Al3GaC2O2 (Pm)

This crystal was derived from Ga2CS (R3m; itself made from GaP by substitution) by replacing S by O, then replacing 75% of the Ga by Al in an ordered pattern.

VASP relaxed the cell in PBE+D3(BJ), with PBE PAW potentials (C, O, Al, Ga_d), a 520 eV cutoff, Gaussian smearing of 0.1 eV.

Computing times, on virtual CPUs of a shared server
Method | k-points | One run
PBE+D3(BJ) (VASP) | 11×7×7 | 3.8 min on 1 CPU
r2SCAN+D3(BJ) (VASP) | 11×7×7 | 5.3 min on 4 CPUs
One run is the wall time to compute the 8-atom cell from scratch, at fixed geometry with those k-points, plus any analysis of its bands, orbitals and charges, which differs between methods.

The formation energy's elemental references include diamond-cubic C.

The crystal is monoclinic (Pm). Its primitive cell in POSCAR format:
Al3GaC2O2
1.0
1.6187 2.8037 0
-1.6197 0.9351 5.135
4.8638 -2.8081 0.0019
C O Al Ga
2 2 3 1
Direct
0.5 0.6219 0.3688
0 0.613 0.8759
0 0.1055 0.3667
0.5 0.1204 0.8754
0.5 0.9904 0.4905
0 0.9823 0.9994
0.5 0.5198 0.0069
0 0.5467 0.5163

Ga has 3 C at 1.93 and 1 O at 2.27 Å.

Its PBE+D3(BJ) energy of mixing from Ga2CO and Al2CO in the R3m structure is −20 meV/atom.

Formation energy (eV/atom): PBE+D3(BJ) gives −0.979
Volume per atom (Å³): PBE+D3(BJ) gives 11.67

It has no band gap in PBE+D3(BJ).